Relaxed structures: BaFeN3

Films of BaFeN3 with (010) faces were cut to different thicknesses. Each has the bulk's composition, and bare surfaces. Indices refer to the conventional cell of the ordered crystal (C2/m). The in-plane lattice was held at the bulk's, and all atoms relaxed.

BaFeN3 (C2/m), spin-polarized, relaxed in PBEsol:
{"group": "C2/m", "cell": {"a": 11.157, "b": 4.454, "c": 7.369, "beta": 97.42}, "sites": [["Ba", "4i", 0.1735, 0, 0.275], ["Fe", "4i", 0.0296, 0.5, 0.6489], ["N", "4i", 0.0909, 0.5, 0.8747], ["N", "4i", 0.1177, 0.5, 0.4712], ["N", "4i", 0.1403, 0.5, 0.0259]]}

The (010) surface of BaFeN3 (C2/m), 4.4 Å film, spin-polarized, relaxed in r2SCAN:
20
Lattice="7.2711 0.0639 0 -1.3541 11.268 0 0 0 15.2142" pbc="T T F"
N 0.034 1.562 6.64
Ba 4.82 3.503 6.553
Ba 1.097 7.829 6.553
N 5.883 9.769 6.64
Fe 4.743 0.268 6.692
N 6.285 1.049 6.663
N -0.368 10.283 6.663
Fe 1.174 11.064 6.692
N 3.374 1.395 6.761
N 2.543 9.936 6.761
N 3.22 4.302 8.453
Fe 1.851 5.43 8.522
Fe 4.066 5.902 8.522
N 2.697 7.029 8.453
N 6.56 4.135 8.574
N 0.309 4.649 8.552
N 5.608 6.683 8.552
N -0.643 7.196 8.574
Ba 1.775 2.195 8.661
Ba 4.142 9.137 8.661

The (010) surface of BaFeN3 (C2/m), 4.4 Å film, spin-polarized, relaxed in PBEsol:
20
Lattice="7.3652 0.0112 0 -1.4515 11.063 0 0 0 15.2142" pbc="T T F"
Ba 4.905 3.409 6.589
Ba 1.008 7.665 6.589
N 6.328 0.955 6.743
N -0.029 1.548 6.706
N 5.943 9.526 6.706
N -0.414 10.119 6.743
Fe 4.762 0.258 6.783
N 3.388 1.32 6.773
N 2.526 9.754 6.773
Fe 1.152 10.816 6.783
N 3.252 4.223 8.441
Fe 1.878 5.285 8.432
Fe 4.036 5.79 8.432
N 2.662 6.851 8.441
N 6.668 3.994 8.508
N 0.311 4.588 8.471
N 5.602 6.486 8.471
N -0.755 7.08 8.508
Ba 1.734 2.134 8.625
Ba 4.18 8.94 8.625

The (010) surface of BaFeN3 (C2/m), 6.6 Å film, spin-polarized, relaxed in r2SCAN:
30
Lattice="7.2711 0.0639 0 -1.3541 11.268 0 0 0 17.4285" pbc="T T F"
Fe 4.727 0.264 6.395
N 6.275 1.048 6.43
N -0.358 10.284 6.43
Fe 1.19 11.068 6.395
N 3.371 1.382 6.484
N 0.014 1.567 6.466
N 5.903 9.765 6.466
N 2.546 9.95 6.484
Ba 4.829 3.525 6.636
Ba 1.088 7.807 6.636
Ba 1.76 1.979 8.714
N 6.605 4.012 8.714
N 3.4 4.286 8.714
N 0.365 4.538 8.714
Fe 1.892 5.292 8.714
Fe 4.025 6.04 8.714
N 5.552 6.794 8.714
N 2.517 7.046 8.714
N -0.688 7.32 8.714
Ba 4.157 9.353 8.714
Ba 4.829 3.525 10.793
Ba 1.088 7.807 10.793
N 3.371 1.382 10.944
N 2.546 9.95 10.944
Fe 4.727 0.264 11.033
N 6.275 1.048 10.999
N 0.014 1.567 10.962
N 5.903 9.765 10.962
N -0.358 10.284 10.999
Fe 1.19 11.068 11.033

The (010) surface of BaFeN3 (C2/m), 6.6 Å film, spin-polarized, relaxed in PBEsol:
30
Lattice="7.3652 0.0112 0 -1.4515 11.063 0 0 0 17.4285" pbc="T T F"
Fe 4.76 0.237 6.53
N 6.328 0.959 6.546
N 3.41 1.333 6.548
N 2.504 9.741 6.548
N -0.414 10.115 6.546
Fe 1.153 10.838 6.53
N -0.036 1.559 6.571
N 5.95 9.515 6.571
Ba 4.901 3.423 6.678
Ba 1.013 7.651 6.678
Ba 1.735 1.933 8.714
N 6.663 3.953 8.714
N 3.37 4.235 8.714
N 0.348 4.5 8.714
Fe 1.901 5.185 8.714
Fe 4.013 5.889 8.714
N 5.566 6.574 8.714
N 2.543 6.84 8.714
N -0.749 7.121 8.714
Ba 4.178 9.141 8.714
Ba 4.901 3.423 10.75
Ba 1.013 7.651 10.75
Fe 4.76 0.237 10.898
N 6.328 0.959 10.882
N 3.41 1.333 10.88
N -0.036 1.559 10.858
N 5.95 9.515 10.858
N 2.504 9.741 10.88
N -0.414 10.115 10.882
Fe 1.153 10.838 10.898

The (010) surface of BaFeN3 (C2/m), 8.9 Å film, spin-polarized, relaxed in r2SCAN:
40
Lattice="7.2711 0.0639 0 -1.3541 11.268 0 0 0 19.6427" pbc="T T F"
Fe 4.73 0.24 6.357
N 6.283 1.051 6.449
N -0.366 10.28 6.449
Fe 1.187 11.091 6.357
N 3.377 1.422 6.49
N 0.028 1.555 6.49
N 5.889 9.777 6.49
N 2.54 9.909 6.49
Ba 4.797 3.521 6.551
Ba 1.12 7.811 6.551
N 6.543 4.114 8.639
N 3.338 4.296 8.596
N 0.328 4.575 8.598
Fe 1.871 5.342 8.562
Fe 4.046 5.989 8.562
N 5.589 6.757 8.598
N 2.579 7.036 8.596
N -0.626 7.218 8.639
Ba 1.81 2.007 8.706
Ba 4.107 9.325 8.706
Ba 4.784 3.691 10.937
Ba 1.133 7.641 10.937
N 6.266 1.123 11.045
N 3.256 1.402 11.047
N 0.051 1.584 11.003
N 5.866 9.748 11.003
N 2.661 9.93 11.047
N -0.349 10.209 11.045
Fe 4.723 0.355 11.08
Fe 1.194 10.976 11.08
Ba 1.797 2.177 13.092
Ba 4.12 9.155 13.092
N 6.566 4.143 13.153
N 3.217 4.275 13.153
N 0.311 4.647 13.194
N 5.606 6.685 13.194
N 2.7 7.056 13.153
N -0.649 7.189 13.153
Fe 1.864 5.457 13.285
Fe 4.053 5.874 13.285

The (010) surface of BaFeN3 (C2/m), 8.9 Å film, spin-polarized, relaxed in PBEsol:
40
Lattice="7.3652 0.0112 0 -1.4515 11.063 0 0 0 19.6427" pbc="T T F"
Fe 4.756 0.24 6.532
N 3.404 1.334 6.54
N 2.51 9.74 6.54
Fe 1.158 10.834 6.532
N 6.328 0.95 6.593
N -0.037 1.548 6.648
Ba 4.913 3.426 6.64
Ba 1.001 7.648 6.64
N 5.95 9.526 6.648
N -0.414 10.124 6.593
N 3.346 4.239 8.598
N 0.334 4.513 8.63
Fe 1.896 5.201 8.581
Fe 4.018 5.873 8.581
N 5.58 6.561 8.63
N 2.567 6.835 8.598
Ba 1.782 1.905 8.723
N 6.651 3.977 8.685
N -0.738 7.097 8.685
Ba 4.132 9.169 8.723
Ba 4.858 3.637 10.92
Ba 1.056 7.437 10.92
N 6.306 1.03 11.012
N 3.293 1.303 11.045
N -0.012 1.565 10.958
N 5.926 9.509 10.958
N 2.621 9.771 11.045
N -0.392 10.044 11.012
Fe 4.744 0.342 11.061
Fe 1.17 10.732 11.061
Ba 1.727 2.117 13.003
N 6.676 3.995 12.995
N 0.312 4.592 13.05
N 5.602 6.482 13.05
N -0.762 7.079 12.995
Ba 4.187 8.957 13.003
N 3.236 4.209 13.103
Fe 1.883 5.302 13.111
Fe 4.03 5.772 13.111
N 2.678 6.865 13.103
